Relaxed structures: InN

Biaxial strain was applied to InN in the (10-10) plane. Positive strain is tensile. The atoms and the rest of the lattice relaxed, so that the only stress is the imposed one.

InN (P63mc), -4.5% biaxial strain in the (10-10) plane, relaxed in LDA (GPAW):
{"group": "Cmc2_1", "cell": {"a": 3.338, "b": 6.321, "c": 5.397}, "sites": [["In", "4a", 0, 0.3385, 0.0079], ["N", "4a", 0, 0.3415, 0.6171]]}
